Relaxed structures: NbW

Hydrostatic pressure was applied to NbW. The atoms and the lattice relaxed at each pressure.

NbW (Cmmm), relaxed in vdW-DF-cx (VASP):
{"group": "Cmmm", "cell": {"a": 3.201, "b": 4.532, "c": 4.546}, "sites": [["Nb", "2a", 0, 0, 0], ["W", "2c", 0, 0.5, 0.5]]}

NbW (Cmmm), relaxed in OFR2 (VASP):
{"group": "Cmmm", "cell": {"a": 3.203, "b": 4.536, "c": 4.548}, "sites": [["Nb", "2a", 0, 0, 0], ["W", "2c", 0, 0.5, 0.5]]}

NbW (Cmmm), relaxed in LAK (VASP):
{"group": "Cmmm", "cell": {"a": 3.259, "b": 4.616, "c": 4.639}, "sites": [["Nb", "2a", 0, 0, 0], ["W", "2c", 0, 0.5, 0.5]]}

NbW (Cmmm), at 2.5 GPa, relaxed in r2SCAN (our DFT code):
{"group": "Cmmm", "cell": {"a": 3.206, "b": 4.543, "c": 4.554}, "sites": [["Nb", "2a", 0, 0, 0], ["W", "2c", 0, 0.5, 0.5]]}

NbW (Cmmm), at 2.5 GPa, relaxed in PBEsol (our DFT code):
{"group": "Cmmm", "cell": {"a": 3.186, "b": 4.511, "c": 4.526}, "sites": [["Nb", "2a", 0, 0, 0], ["W", "2c", 0, 0.5, 0.5]]}

NbW (Cmmm), at 2.5 GPa, relaxed in HSE06 (our DFT code):
{"group": "Cmmm", "cell": {"a": 3.197, "b": 4.524, "c": 4.548}, "sites": [["Nb", "2a", 0, 0, 0], ["W", "2c", 0, 0.5, 0.5]]}

NbW (Cmmm), at 5 GPa, relaxed in r2SCAN (our DFT code):
{"group": "Cmmm", "cell": {"a": 3.196, "b": 4.527, "c": 4.54}, "sites": [["Nb", "2a", 0, 0, 0], ["W", "2c", 0, 0.5, 0.5]]}

NbW (Cmmm), at 5 GPa, relaxed in PBEsol (our DFT code):
{"group": "Cmmm", "cell": {"a": 3.176, "b": 4.496, "c": 4.513}, "sites": [["Nb", "2a", 0, 0, 0], ["W", "2c", 0, 0.5, 0.5]]}

NbW (Cmmm), at 5 GPa, relaxed in HSE06 (our DFT code):
{"group": "Cmmm", "cell": {"a": 3.188, "b": 4.51, "c": 4.533}, "sites": [["Nb", "2a", 0, 0, 0], ["W", "2c", 0, 0.5, 0.5]]}

NbW (Cmmm), at 7.5 GPa, relaxed in r2SCAN (our DFT code):
{"group": "Cmmm", "cell": {"a": 3.186, "b": 4.513, "c": 4.526}, "sites": [["Nb", "2a", 0, 0, 0], ["W", "2c", 0, 0.5, 0.5]]}

NbW (Cmmm), at 7.5 GPa, relaxed in PBEsol (our DFT code):
{"group": "Cmmm", "cell": {"a": 3.167, "b": 4.482, "c": 4.5}, "sites": [["Nb", "2a", 0, 0, 0], ["W", "2c", 0, 0.5, 0.5]]}

NbW (Cmmm), at 7.5 GPa, relaxed in HSE06 (our DFT code):
{"group": "Cmmm", "cell": {"a": 3.178, "b": 4.497, "c": 4.518}, "sites": [["Nb", "2a", 0, 0, 0], ["W", "2c", 0, 0.5, 0.5]]}

NbW (Cmmm), at 10 GPa, relaxed in r2SCAN (our DFT code):
{"group": "Cmmm", "cell": {"a": 3.177, "b": 4.499, "c": 4.513}, "sites": [["Nb", "2a", 0, 0, 0], ["W", "2c", 0, 0.5, 0.5]]}

NbW (Cmmm), at 10 GPa, relaxed in PBEsol (our DFT code):
{"group": "Cmmm", "cell": {"a": 3.158, "b": 4.468, "c": 4.487}, "sites": [["Nb", "2a", 0, 0, 0], ["W", "2c", 0, 0.5, 0.5]]}

NbW (Cmmm), at 10 GPa, relaxed in vdW-DF-cx (VASP):
{"group": "Cmmm", "cell": {"a": 3.162, "b": 4.474, "c": 4.493}, "sites": [["Nb", "2a", 0, 0, 0], ["W", "2c", 0, 0.5, 0.5]]}

NbW (Cmmm), at 10 GPa, relaxed in OFR2 (VASP):
{"group": "Cmmm", "cell": {"a": 3.164, "b": 4.478, "c": 4.494}, "sites": [["Nb", "2a", 0, 0, 0], ["W", "2c", 0, 0.5, 0.5]]}

NbW (Cmmm), at 10 GPa, relaxed in LAK (VASP):
{"group": "Cmmm", "cell": {"a": 3.216, "b": 4.551, "c": 4.578}, "sites": [["Nb", "2a", 0, 0, 0], ["W", "2c", 0, 0.5, 0.5]]}

NbW (Cmmm), at 10 GPa, relaxed in HSE06 (our DFT code):
{"group": "Cmmm", "cell": {"a": 3.169, "b": 4.483, "c": 4.506}, "sites": [["Nb", "2a", 0, 0, 0], ["W", "2c", 0, 0.5, 0.5]]}
